Monoclinic In5N2AsSb2 from first principles

The starting structure is that of InSb (F-43m), with 2/5 of the Sb replaced by N and 1/5 of the Sb replaced by As in one ordered arrangement.

Our DFT code relaxed the cell in r2SCAN, with our DFT code's soft PAW datasets, plane waves to 500 eV, Gaussian smearing of 0.1 eV. A copy was also relaxed with the hybrid HSE06 (our DFT code), PBEsol (our DFT code) and the machine-learned potential PET-MAD-S 1.6.

Computing times, on virtual CPUs of a shared AMD EPYC server
Method | k-points | One run
r2SCAN (our DFT code) | 8×8×8 | 3.9 min on 2 CPUs
PBEsol (our DFT code) | 8×8×8 | 4.3 min on 1 CPU
r2SCAN+SOC (our DFT code) | 8×8×8 | 5.1 min on 8 CPUs
SCAN+rVV10 (VASP) | 8×8×8 | not given
HSE06 (our DFT code) | 8×8×8 | 2.4 min on 16 CPUs
HISS (our DFT code) | 8×8×8 | 2.1 min on 16 CPUs
PET-MAD-S 1.6 | n/a | under 1 s on 1 CPU
One run is the wall time to compute the 10-atom cell from scratch, at fixed geometry with those k-points, plus any analysis of its bands, orbitals and charges, which differs between methods.

HSE06 tends to make a metal's bands too wide and its moments too large, so a GGA is often nearer to measurement. The density of states is a broadened average over interpolated bands, and can be 20% or more from the value at the Fermi level itself.

data_In5N2AsSb2
_symmetry_space_group_name_H-M 'Cm'
_symmetry_Int_Tables_number 8
_cell_length_a 13.774
_cell_length_b 4.051
_cell_length_c 10.176
_cell_angle_alpha 90
_cell_angle_beta 120.18
_cell_angle_gamma 90
loop_
_atom_site_label
_atom_site_fract_x
_atom_site_fract_y
_atom_site_fract_z
N1 0.9873 0 0.7131
N2 0.4137 0 0.3849
As1 0.2023 0 0.5539
In1 0.9904 0 0.9287
In2 0.577 0 0.3993
In3 0.1655 0 0.7833
In4 0.8399 0 0.2732
In5 0.4148 0 0.6002
Sb1 0.6042 0 0.1426
Sb2 0.8049 0 0.9707

Property | r2SCAN | HSE06 | PBEsol | PET-MAD-S 1.6
Formation energy (eV/atom) | −0.021 | 0.074 | 0.095 | −0.035
Volume per atom (Å³) | 24.54 | 24.37 | 24.16 | 24.36
Bulk modulus (GPa) | n/a | n/a | 65 | 67
Density of states at E_F (states/eV per atom) | 0.11 | 0.10 | 0.12 | n/a
Shear modulus (GPa) | n/a | n/a | 25 | 28
Debye temperature from elasticity (K) | n/a | n/a | 229 | 241
Highest phonon at Γ (cm⁻¹) | 515 | n/a | 506 | 506

It has no band gap in r2SCAN. It has none in HSE06 or HISS either.

At 0 K, r2SCAN finds no imaginary vibration at the zone centre.